Relaxed structures: Li4CuBr5

In Li4CuBr5, every Li atom was replaced by Na, K or Ag. Each began in the structure of Li4CuBr5, and the atoms and the lattice relaxed within its symmetry.

Li4CuBr5 (R3m), relaxed in LDA (SIESTA):
{"group": "R3m", "cell": {"a": 3.994, "c": 49.201}, "sites": [["Br", "3a", 0, 0, 0.1523], ["Br", "3a", 0, 0, 0.3507], ["Br", "3a", 0, 0, 0.5486], ["Br", "3a", 0, 0, 0.752], ["Br", "3a", 0, 0, 0.9494], ["Cu", "3a", 0, 0, 0.2012], ["Li", "3a", 0, 0, 0.401], ["Li", "3a", 0, 0, 0.5986], ["Li", "3a", 0, 0, 0.8022], ["Li", "3a", 0, 0, 0.9997]]}

Na4CuBr5 (R3m), unstable to distortion according to a learned potential, relaxed in PBEsol (VASP):
{"group": "R3m", "cell": {"a": 4.344, "c": 57.089}, "sites": [["Br", "3a", 0, 0, 0.0519], ["Br", "3a", 0, 0, 0.2444], ["Br", "3a", 0, 0, 0.4559], ["Br", "3a", 0, 0, 0.6482], ["Br", "3a", 0, 0, 0.8414], ["Cu", "3a", 0, 0, 0.7991], ["Na", "3a", 0, 0, 0.0028], ["Na", "3a", 0, 0, 0.1952], ["Na", "3a", 0, 0, 0.4064], ["Na", "3a", 0, 0, 0.599]]}

Na4CuBr5 (R3m), unstable to distortion according to a learned potential, relaxed in r2SCAN (VASP):
{"group": "R3m", "cell": {"a": 4.386, "c": 56.593}, "sites": [["Br", "3a", 0, 0, 0.0517], ["Br", "3a", 0, 0, 0.2452], ["Br", "3a", 0, 0, 0.4552], ["Br", "3a", 0, 0, 0.6484], ["Br", "3a", 0, 0, 0.8424], ["Cu", "3a", 0, 0, 0.7991], ["Na", "3a", 0, 0, 0.0021], ["Na", "3a", 0, 0, 0.1957], ["Na", "3a", 0, 0, 0.4054], ["Na", "3a", 0, 0, 0.599]]}

Na4CuBr5 (R3m), unstable to distortion according to a learned potential, relaxed in LDA (SIESTA):
{"group": "R3m", "cell": {"a": 4.205, "c": 56.102}, "sites": [["Br", "3a", 0, 0, 0.0519], ["Br", "3a", 0, 0, 0.2442], ["Br", "3a", 0, 0, 0.4556], ["Br", "3a", 0, 0, 0.648], ["Br", "3a", 0, 0, 0.8411], ["Cu", "3a", 0, 0, 0.7982], ["Na", "3a", 0, 0, 0.0033], ["Na", "3a", 0, 0, 0.1955], ["Na", "3a", 0, 0, 0.407], ["Na", "3a", 0, 0, 0.5994]]}

K4CuBr5 (R3m), unstable to distortion according to a learned potential, relaxed in PBEsol (VASP):
{"group": "R3m", "cell": {"a": 4.658, "c": 64.455}, "sites": [["Br", "3a", 0, 0, 0.163], ["Br", "3a", 0, 0, 0.3528], ["Br", "3a", 0, 0, 0.5411], ["Br", "3a", 0, 0, 0.7584], ["Br", "3a", 0, 0, 0.9472], ["Cu", "3a", 0, 0, 0.1997], ["K", "3a", 0, 0, 0.4012], ["K", "3a", 0, 0, 0.59], ["K", "3a", 0, 0, 0.8068], ["K", "3a", 0, 0, 0.9956]]}

K4CuBr5 (R3m), unstable to distortion according to a learned potential, relaxed in r2SCAN (VASP):
{"group": "R3m", "cell": {"a": 4.726, "c": 64.889}, "sites": [["Br", "3a", 0, 0, 0.0528], ["Br", "3a", 0, 0, 0.2418], ["Br", "3a", 0, 0, 0.4585], ["Br", "3a", 0, 0, 0.6473], ["Br", "3a", 0, 0, 0.8372], ["Cu", "3a", 0, 0, 0.8005], ["K", "3a", 0, 0, 0.0043], ["K", "3a", 0, 0, 0.1932], ["K", "3a", 0, 0, 0.4097], ["K", "3a", 0, 0, 0.5988]]}

K4CuBr5 (R3m), unstable to distortion according to a learned potential, relaxed in LDA (SIESTA) (doubtful: it relaxed to a cell whose proportions differ from the given one's by over 8%):
{"group": "R3m", "cell": {"a": 4.377, "c": 63.654}, "sites": [["Br", "3a", 0, 0, 0.1641], ["Br", "3a", 0, 0, 0.3531], ["Br", "3a", 0, 0, 0.5414], ["Br", "3a", 0, 0, 0.7589], ["Br", "3a", 0, 0, 0.9474], ["Cu", "3a", 0, 0, 0.2015], ["K", "3a", 0, 0, 0.4003], ["K", "3a", 0, 0, 0.5888], ["K", "3a", 0, 0, 0.806], ["K", "3a", 0, 0, 0.9945]]}

Ag4CuBr5 (R3m), relaxed in PBEsol (VASP):
{"group": "R3m", "cell": {"a": 4.19, "c": 53.662}, "sites": [["Ag", "3a", 0, 0, 0.4003], ["Ag", "3a", 0, 0, 0.5953], ["Ag", "3a", 0, 0, 0.8028], ["Ag", "3a", 0, 0, 0.9979], ["Br", "3a", 0, 0, 0.1565], ["Br", "3a", 0, 0, 0.3516], ["Br", "3a", 0, 0, 0.5465], ["Br", "3a", 0, 0, 0.7541], ["Br", "3a", 0, 0, 0.9491], ["Cu", "3a", 0, 0, 0.2017]]}

Ag4CuBr5 (R3m), relaxed in r2SCAN (VASP):
{"group": "R3m", "cell": {"a": 4.23, "c": 55.085}, "sites": [["Ag", "3a", 0, 0, 0.4], ["Ag", "3a", 0, 0, 0.5948], ["Ag", "3a", 0, 0, 0.8027], ["Ag", "3a", 0, 0, 0.9974], ["Br", "3a", 0, 0, 0.1572], ["Br", "3a", 0, 0, 0.3519], ["Br", "3a", 0, 0, 0.5466], ["Br", "3a", 0, 0, 0.7545], ["Br", "3a", 0, 0, 0.9493], ["Cu", "3a", 0, 0, 0.2016]]}

Ag4CuBr5 (R3m), relaxed in LDA (SIESTA):
{"group": "R3m", "cell": {"a": 4.053, "c": 53.837}, "sites": [["Ag", "3a", 0, 0, 0.3997], ["Ag", "3a", 0, 0, 0.5944], ["Ag", "3a", 0, 0, 0.8023], ["Ag", "3a", 0, 0, 0.9971], ["Br", "3a", 0, 0, 0.1573], ["Br", "3a", 0, 0, 0.3522], ["Br", "3a", 0, 0, 0.5468], ["Br", "3a", 0, 0, 0.7548], ["Br", "3a", 0, 0, 0.9496], ["Cu", "3a", 0, 0, 0.2016]]}
